Relaxed structures: SnGe4SiN8

In SnGe4SiN8, one Ge atom in 8 was replaced by Al or In. All runs used one cell of 28 atoms, in which the atoms and the lattice relaxed.

SnGe4SiN8 (I-4), relaxed in r2SCAN0:
{"group": "I-4", "cell": {"a": 6.816, "c": 6.844}, "sites": [["Ge", "8g", 0.1204, 0.7474, 0.8804], ["N", "8g", 0.0312, 0.2861, 0.1053], ["N", "8g", 0.0316, 0.2346, 0.6651], ["Si", "2c", 0, 0.5, 0.25], ["Sn", "2b", 0, 0, 0.5]]}

Al substituting for Ge in SnGe4SiN8 (I-4), 1 in 8, spin-polarized, relaxed in r2SCAN:
28
Lattice="-6.8529 0.0138 0.0059 0.0139 -6.8911 -0.0079 -0.0059 0.0079 6.8865" pbc="T T T"
Sn -3.412 -3.42 0.029
N -6.636 -4.91 0.722
N -0.192 -1.994 0.727
Ge -5.113 -6.056 0.819
Al -1.711 -0.82 0.811
N -3.637 -5.055 1.136
N -3.214 -1.807 1.15
Si -6.838 -3.423 1.709
N -1.603 -6.655 2.304
N -5.259 -0.205 2.317
Ge -2.588 -5.187 2.622
Ge -4.262 -1.699 2.609
N -1.461 -3.649 2.711
N -5.39 -3.226 2.725
Sn -0.01 -6.883 3.449
N -3.649 -5.406 4.159
N -3.216 -1.45 4.165
Ge -5.148 -4.258 4.267
Ge -1.697 -2.599 4.261
N -6.624 -5.254 4.594
N -0.2 -1.626 4.576
Si -3.395 -6.864 5.163
N -1.824 -3.651 5.741
N -5.013 -3.207 5.741
N -1.949 -6.663 6.124
Ge -0.851 -5.159 6.052
Ge -6.03 -1.738 6.086
N -4.89 -0.204 6.164

Al substituting for Ge in SnGe4SiN8 (I-4), 1 in 8, spin-polarized, relaxed in PBEsol:
28
Lattice="-6.8546 0.0132 0.0034 0.0133 -6.8982 -0.0051 -0.0034 0.0051 6.8934" pbc="T T T"
Sn -3.414 -3.422 0.033
N -6.641 -4.92 0.728
N -0.187 -1.99 0.735
Ge -5.118 -6.065 0.819
Al -1.71 -0.822 0.81
N -3.625 -5.071 1.128
N -3.227 -1.798 1.139
Si -6.84 -3.428 1.709
N -1.613 -6.676 2.316
N -5.251 -0.193 2.33
Ge -2.584 -5.194 2.629
Ge -4.262 -1.702 2.611
N -1.466 -3.65 2.709
N -5.383 -3.237 2.72
Sn -0.013 -6.891 3.456
N -3.641 -5.407 4.171
N -3.223 -1.461 4.176
Ge -5.146 -4.266 4.269
Ge -1.7 -2.604 4.264
N -6.634 -5.253 4.589
N -0.188 -1.639 4.571
Si -3.397 -6.874 5.168
N -1.815 -3.647 5.758
N -5.019 -3.223 5.755
N -1.939 -6.68 6.124
Ge -0.849 -5.166 6.062
Ge -6.027 -1.741 6.094
N -4.898 -0.199 6.159

Al substituting for Ge in SnGe4SiN8 (I-4), 1 in 8, spin-polarized, relaxed in HSE06:
28
Lattice="-6.8423 0.0138 0.0037 0.0138 -6.8802 -0.0274 -0.0037 0.0274 6.8776" pbc="T T T"
Sn -3.401 -3.413 0.011
N -6.638 -4.914 0.712
N -0.189 -1.99 0.72
Ge -5.102 -6.047 0.801
Al -1.696 -0.821 0.801
N -3.631 -5.039 1.114
N -3.206 -1.807 1.148
Si -6.827 -3.41 1.693
N -1.597 -6.633 2.285
N -5.249 -0.192 2.316
Ge -2.602 -5.163 2.606
Ge -4.272 -1.689 2.602
N -1.47 -3.632 2.693
N -5.38 -3.219 2.71
Sn 0.004 -6.857 3.431
N -3.644 -5.384 4.14
N -3.199 -1.426 4.138
Ge -1.687 -2.582 4.248
Ge -5.137 -4.242 4.251
N -6.613 -5.234 4.574
N -0.193 -1.611 4.557
Si -3.384 -6.835 5.137
N -1.822 -3.627 5.721
N -4.997 -3.182 5.722
Ge -0.859 -5.132 6.026
N -1.942 -6.638 6.095
Ge -6.027 -1.722 6.072
N -4.873 -0.198 6.165

Al substituting for Ge in SnGe4SiN8 (I-4), 1 in 8, spin-polarized, relaxed in r2SCAN0:
28
Lattice="-6.7922 0.0396 -0.0119 0.0397 -6.862 -0.0237 0.012 0.0238 6.8469" pbc="T T T"
Sn -3.37 -3.376 0.028
N -6.618 -4.927 0.742
N -0.169 -2.005 0.715
Al -1.675 -0.854 0.748
Ge -5.049 -6.032 0.78
N -3.585 -5.023 1.097
N -3.172 -1.774 1.132
Si -6.766 -3.388 1.687
N -1.523 -6.584 2.256
N -5.213 -0.184 2.289
Ge -2.584 -5.096 2.593
Ge -4.217 -1.665 2.562
N -1.436 -3.631 2.696
N -5.314 -3.194 2.688
Sn -6.715 -6.801 3.463
N -3.593 -5.358 4.11
N -3.116 -1.365 4.066
Ge -5.075 -4.2 4.23
Ge -1.661 -2.58 4.229
N -6.546 -5.174 4.545
N -0.173 -1.621 4.545
Si -3.327 -6.804 5.108
N -1.794 -3.615 5.697
N -4.929 -3.16 5.693
Ge -0.829 -5.109 6.006
Ge -5.944 -1.707 6.033
N -1.886 -6.615 6.059
N -4.845 -0.169 6.101

In substituting for Ge in SnGe4SiN8 (I-4), 1 in 8, spin-polarized, relaxed in r2SCAN:
28
Lattice="-6.8553 0.0639 -0.0169 0.0649 -7.0454 -0.0043 0.0174 0.0039 6.9305" pbc="T T T"
Sn -3.411 -3.552 0.065
N -6.63 -5.034 0.734
N 0.006 -2.187 0.714
Ge -5.089 -6.218 0.823
In -1.645 -0.848 0.753
N -3.57 -5.235 1.13
N -3.38 -1.891 1.109
Si -6.781 -3.516 1.709
N -5.336 -0.194 2.333
N -1.611 -6.795 2.562
Ge -4.345 -1.719 2.583
Ge -2.567 -5.24 2.671
N -1.433 -3.713 2.721
N -5.361 -3.303 2.737
Sn 0.074 -7.008 3.644
N -3.164 -1.377 4.094
N -3.645 -5.475 4.157
Ge -5.087 -4.3 4.269
Ge -1.653 -2.641 4.288
N -6.563 -5.249 4.624
N -0.15 -1.677 4.645
Si -3.352 -6.92 5.138
N -4.837 -3.187 5.664
N -1.793 -3.666 5.792
N -1.871 -6.67 5.983
Ge -0.798 -5.172 6.073
Ge -5.896 -1.782 6.095
N -4.875 -0.164 6.152

In substituting for Ge in SnGe4SiN8 (I-4), 1 in 8, spin-polarized, relaxed in PBEsol:
28
Lattice="-6.8399 0.0614 -0.0061 0.0619 -7.0694 0.0115 0.0063 -0.0118 6.9203" pbc="T T T"
Sn -3.404 -3.567 0.105
N -6.609 -5.038 0.75
N 0.003 -2.177 0.73
Ge -5.085 -6.24 0.844
In -1.651 -0.833 0.758
N -3.549 -5.275 1.133
N -3.397 -1.87 1.098
Si -6.771 -3.531 1.732
N -5.331 -0.203 2.345
N -1.592 -6.814 2.55
Ge -4.33 -1.731 2.611
Ge -2.54 -5.277 2.677
N -1.452 -3.712 2.715
N -5.334 -3.327 2.739
Sn 0.047 -7.046 3.664
N -3.204 -1.435 4.142
N -3.634 -5.512 4.168
Ge -5.077 -4.332 4.275
Ge -1.679 -2.65 4.294
N -6.574 -5.263 4.615
N -0.145 -1.712 4.628
Si -3.355 -6.977 5.139
N -4.856 -3.244 5.702
N -1.792 -3.68 5.814
N -1.855 -6.723 5.969
Ge -0.804 -5.202 6.077
Ge -5.885 -1.801 6.1
N -4.888 -0.169 6.14

In substituting for Ge in SnGe4SiN8 (I-4), 1 in 8, spin-polarized, relaxed in HSE06:
28
Lattice="-6.8474 0.0616 -0.0158 0.0626 -7.0293 -0.0054 0.0163 0.005 6.9199" pbc="T T T"
Sn -3.41 -3.548 0.055
N -6.628 -5.03 0.735
N 0.002 -2.177 0.714
In -1.651 -0.857 0.75
Ge -5.085 -6.202 0.819
N -3.571 -5.216 1.131
N -3.375 -1.898 1.105
Si -6.774 -3.511 1.707
N -5.333 -0.195 2.328
N -1.615 -6.786 2.564
Ge -4.338 -1.715 2.575
Ge -2.574 -5.221 2.668
N -1.431 -3.708 2.721
N -5.357 -3.293 2.738
Sn -6.768 -6.935 3.621
N -3.138 -1.354 4.063
N -3.644 -5.46 4.15
Ge -5.089 -4.289 4.266
Ge -1.649 -2.63 4.28
N -6.56 -5.247 4.615
N -0.149 -1.667 4.642
Si -3.347 -6.904 5.127
N -4.843 -3.192 5.665
N -1.795 -3.657 5.78
N -1.875 -6.652 5.986
Ge -0.799 -5.16 6.063
Ge -5.887 -1.781 6.089
N -4.867 -0.165 6.145

In substituting for Ge in SnGe4SiN8 (I-4), 1 in 8, spin-polarized, relaxed in r2SCAN0:
28
Lattice="-6.8153 0.0571 -0.0137 0.058 -7.0005 0.0023 0.0142 -0.0026 6.8814" pbc="T T T"
Sn -3.401 -3.535 0.057
N 0.004 -2.173 0.716
In -1.643 -0.869 0.713
Ge -5.068 -6.187 0.826
N -6.619 -5.029 0.754
N -3.57 -5.194 1.132
N -3.352 -1.898 1.112
Si -6.747 -3.5 1.714
N -5.297 -0.209 2.318
N -1.534 -6.681 2.482
Ge -4.301 -1.716 2.583
Ge -2.575 -5.171 2.655
N -1.435 -3.683 2.718
N -5.332 -3.283 2.736
Sn -6.714 -6.924 3.626
N -3.631 -5.454 4.124
N -3.13 -1.365 4.052
Ge -5.071 -4.283 4.251
Ge -1.668 -2.609 4.266
N -6.534 -5.235 4.597
N -0.163 -1.667 4.628
Si -3.339 -6.905 5.094
N -4.859 -3.223 5.668
N -1.795 -3.65 5.751
N -1.875 -6.628 5.947
Ge -0.804 -5.144 6.034
Ge -5.863 -1.792 6.062
N -4.851 -0.18 6.112
